Relaxed structures: Sc2InGaN4

One point defect at a time was put into Sc2InGaN4: Sc vacancy; In vacancy; Li interstitial. The perfect cell has 32 atoms. Its lattice was held, and the atoms relaxed.

A neutral Sc vacancy in Sc2InGaN4 (Pmmm), 32-atom cell, spin-polarized, relaxed in r2SCAN:
{"group": "Fmm2", "cell": {"a": 9.055, "b": 12.567, "c": 12.654}, "sites": [["Ga", "16e", 0.2416, 0.1236, 0.1255], ["In", "16e", 0.2457, 0.1226, 0.3719], ["N", "8b", 0.25, 0.25, 0.0126], ["N", "8b", 0.25, 0.25, 0.2413], ["N", "8c", 0, 0.1248, 0.6262], ["N", "8c", 0, 0.1248, 0.8754], ["N", "8c", 0, 0.1302, 0.1209], ["N", "8c", 0, 0.1316, 0.3831], ["N", "8d", 0.2395, 0, 0.7341], ["N", "8d", 0.249, 0, 0.0078], ["Sc", "4a", 0, 0, 0.0098], ["Sc", "4a", 0, 0, 0.5019], ["Sc", "4a", 0, 0, 0.7468], ["Sc", "8c", 0, 0.2456, 0.2479], ["Sc", "8c", 0, 0.2495, 0.5033]]}

A neutral Sc vacancy in Sc2InGaN4 (Pmmm), 32-atom cell, spin-polarized, relaxed in PBEsol (doubtful):
{"group": "Fmm2", "cell": {"a": 9.032, "b": 12.525, "c": 12.598}, "sites": [["Ga", "16e", 0.2405, 0.1234, 0.1257], ["In", "16e", 0.2456, 0.1225, 0.3717], ["N", "8b", 0.25, 0.25, 0.0126], ["N", "8b", 0.25, 0.25, 0.2411], ["N", "8c", 0, 0.1248, 0.8754], ["N", "8c", 0, 0.1249, 0.6261], ["N", "8c", 0, 0.1306, 0.1208], ["N", "8c", 0, 0.1316, 0.3832], ["N", "8d", 0.2386, 0, 0.7341], ["N", "8d", 0.249, 0, 0.0081], ["Sc", "4a", 0, 0, 0.0104], ["Sc", "4a", 0, 0, 0.5013], ["Sc", "4a", 0, 0, 0.7473], ["Sc", "8c", 0, 0.2452, 0.2479], ["Sc", "8c", 0, 0.2497, 0.5032]]}

A neutral Sc vacancy in Sc2InGaN4 (Pmmm), 32-atom cell, spin-polarized, relaxed in r2SCAN+D3(BJ):
{"group": "Fmm2", "cell": {"a": 9.019, "b": 12.533, "c": 12.604}, "sites": [["Ga", "16e", 0.242, 0.1237, 0.1255], ["In", "16e", 0.2457, 0.1226, 0.3719], ["N", "8b", 0.25, 0.25, 0.0123], ["N", "8b", 0.25, 0.25, 0.2411], ["N", "8c", 0, 0.1248, 0.6262], ["N", "8c", 0, 0.1248, 0.8754], ["N", "8c", 0, 0.13, 0.1211], ["N", "8c", 0, 0.1314, 0.3828], ["N", "8d", 0.2399, 0, 0.7345], ["N", "8d", 0.2491, 0, 0.0081], ["Sc", "4a", 0, 0, 0.0099], ["Sc", "4a", 0, 0, 0.5017], ["Sc", "4a", 0, 0, 0.7469], ["Sc", "8c", 0, 0.2456, 0.2479], ["Sc", "8c", 0, 0.2495, 0.5033]]}

A neutral In vacancy in Sc2InGaN4 (Pmmm), 32-atom cell, relaxed in r2SCAN:
{"group": "Fmmm", "cell": {"a": 9.055, "b": 12.567, "c": 12.654}, "sites": [["Ga", "8c", 0, 0.25, 0.25], ["Ga", "8i", 0, 0, 0.2442], ["In", "4b", 0, 0, 0.5], ["In", "8h", 0, 0.2401, 0], ["N", "8d", 0.25, 0, 0.25], ["N", "8e", 0.25, 0.25, 0], ["N", "8f", 0.25, 0.25, 0.25], ["N", "8g", 0.2413, 0, 0.5], ["N", "16m", 0, 0.1255, 0.3651], ["N", "16m", 0, 0.1316, 0.144], ["Sc", "32p", 0.2471, 0.1233, 0.1269]]}

A neutral In vacancy in Sc2InGaN4 (Pmmm), 32-atom cell, relaxed in PBEsol:
{"group": "Fmmm", "cell": {"a": 9.032, "b": 12.525, "c": 12.598}, "sites": [["Ga", "8c", 0, 0.25, 0.25], ["Ga", "8i", 0, 0, 0.2442], ["In", "4b", 0, 0, 0.5], ["In", "8h", 0, 0.2398, 0], ["N", "8d", 0.25, 0, 0.25], ["N", "8e", 0.25, 0.25, 0], ["N", "8f", 0.25, 0.25, 0.25], ["N", "8g", 0.2427, 0, 0.5], ["N", "16m", 0, 0.1255, 0.3649], ["N", "16m", 0, 0.1314, 0.1438], ["Sc", "32p", 0.2471, 0.1233, 0.1267]]}

A neutral In vacancy in Sc2InGaN4 (Pmmm), 32-atom cell, relaxed in r2SCAN+D3(BJ):
{"group": "Fmmm", "cell": {"a": 9.019, "b": 12.533, "c": 12.604}, "sites": [["Ga", "8c", 0, 0.25, 0.25], ["Ga", "8i", 0, 0, 0.2443], ["In", "4b", 0, 0, 0.5], ["In", "8h", 0, 0.2402, 0], ["N", "8d", 0.25, 0, 0.25], ["N", "8e", 0.25, 0.25, 0], ["N", "8f", 0.25, 0.25, 0.25], ["N", "8g", 0.242, 0, 0.5], ["N", "16m", 0, 0.1255, 0.3652], ["N", "16m", 0, 0.1314, 0.1438], ["Sc", "32p", 0.2469, 0.1233, 0.1268]]}

A neutral Li interstitial in Sc2InGaN4 (Pmmm), 32-atom cell, relaxed in r2SCAN:
{"group": "Fmm2", "cell": {"a": 12.567, "b": 12.654, "c": 9.055}, "sites": [["Ga", "8d", 0.1227, 0, 0.8692], ["Ga", "8d", 0.1424, 0, 0.3443], ["In", "16e", 0.1251, 0.2465, 0.3787], ["Li", "4a", 0, 0, 0.4892], ["N", "8c", 0, 0.116, 0.8819], ["N", "8c", 0, 0.1172, 0.3745], ["N", "8d", 0.1208, 0, 0.6342], ["N", "8d", 0.1275, 0, 0.1256], ["N", "16e", 0.1256, 0.2486, 0.1274], ["N", "16e", 0.2481, 0.1152, 0.8744], ["Sc", "8c", 0, 0.121, 0.1275], ["Sc", "8c", 0, 0.1319, 0.6472], ["Sc", "16e", 0.2461, 0.1222, 0.6201]]}

A neutral Li interstitial in Sc2InGaN4 (Pmmm), 32-atom cell, relaxed in PBEsol:
{"group": "Fmm2", "cell": {"a": 12.525, "b": 12.598, "c": 9.032}, "sites": [["Ga", "8d", 0.1233, 0, 0.8706], ["Ga", "8d", 0.1411, 0, 0.3437], ["In", "16e", 0.1251, 0.2463, 0.3788], ["Li", "4a", 0, 0, 0.4908], ["N", "8c", 0, 0.1161, 0.8824], ["N", "8c", 0, 0.1162, 0.3734], ["N", "8d", 0.1209, 0, 0.6339], ["N", "8d", 0.1275, 0, 0.1237], ["N", "16e", 0.1255, 0.2485, 0.1274], ["N", "16e", 0.2482, 0.1152, 0.8741], ["Sc", "8c", 0, 0.1213, 0.1271], ["Sc", "8c", 0, 0.132, 0.6491], ["Sc", "16e", 0.2459, 0.1222, 0.62]]}

A neutral Li interstitial in Sc2InGaN4 (Pmmm), 32-atom cell, relaxed in r2SCAN+D3(BJ):
{"group": "Fmm2", "cell": {"a": 12.533, "b": 12.604, "c": 9.019}, "sites": [["Ga", "8d", 0.1227, 0, 0.8698], ["Ga", "8d", 0.1421, 0, 0.345], ["In", "16e", 0.1251, 0.2466, 0.3786], ["Li", "4a", 0, 0, 0.4897], ["N", "8c", 0, 0.1159, 0.8818], ["N", "8c", 0, 0.117, 0.3746], ["N", "8d", 0.1208, 0, 0.6335], ["N", "8d", 0.1275, 0, 0.1252], ["N", "16e", 0.1256, 0.2485, 0.1274], ["N", "16e", 0.248, 0.1153, 0.8742], ["Sc", "8c", 0, 0.121, 0.1275], ["Sc", "8c", 0, 0.132, 0.6468], ["Sc", "16e", 0.2462, 0.1222, 0.6203]]}
